Relaxed structures: PtS

One point defect at a time was put into strained PtS: Pt vacancy; Pt interstitial. The perfect cell has 32 atoms. Its lattice was held, and the atoms relaxed.

A neutral Pt vacancy in PtS (P42/mmc), under +1.5% of biaxial strain in the (001) plane, 32-atom cell, relaxed in PBEsol (GPAW):
{"group": "Fmmm", "cell": {"a": 12.018, "b": 14.089, "c": 14.089}, "sites": [["Pt", "4b", 0, 0, 0.5], ["Pt", "8c", 0, 0.25, 0.25], ["Pt", "8h", 0, 0.2491, 0.5], ["Pt", "8i", 0, 0, 0.2402], ["Pt", "32p", 0.248, 0.1248, 0.3717], ["S", "16n", 0.1222, 0, 0.3712], ["S", "16n", 0.1307, 0, 0.1216], ["S", "32p", 0.1249, 0.2486, 0.1254]]}

A neutral Pt interstitial in PtS (P42/mmc), under +1.5% of biaxial strain in the (001) plane, 32-atom cell, relaxed in PBEsol (GPAW):
33
Lattice="0 -7.0447 6.0088 7.0447 0 6.0088 -7.0447 0 6.0088" pbc="T T T"
S 0.06 -3.522 4.531
S -3.513 -0.027 4.5
Pt -0.122 -5.3 5.981
Pt -3.381 -1.745 6.038
Pt -0.142 -1.745 5.98
Pt 3.664 -1.745 5.98
S -0.377 -3.523 7.41
S 3.9 -3.523 7.41
S -0.01 -7.019 7.518
S -3.582 -3.522 7.487
S -0.009 -0.027 7.518
S 3.532 -0.027 7.518
Pt 1.761 -3.508 7.76
Pt -1.762 -7.036 9.013
Pt 1.761 -6.925 9.013
Pt -5.284 -3.513 9.013
Pt -1.932 -3.533 9.013
Pt 5.454 -3.533 9.013
Pt 1.761 -0.143 9.013
Pt 1.761 -3.512 10.267
S -0.01 -7.019 10.508
S 3.533 -7.019 10.508
S -3.582 -3.522 10.54
S -0.009 -0.027 10.509
S -0.378 -3.523 10.617
S 3.9 -3.523 10.617
Pt -3.4 -5.3 11.99
Pt -0.123 -5.3 12.046
Pt 3.645 -5.3 12.046
Pt -0.141 -1.745 12.046
S -3.512 -7.019 13.527
S 0.06 -3.522 13.495
Pt -1.76 -7.036 15.022
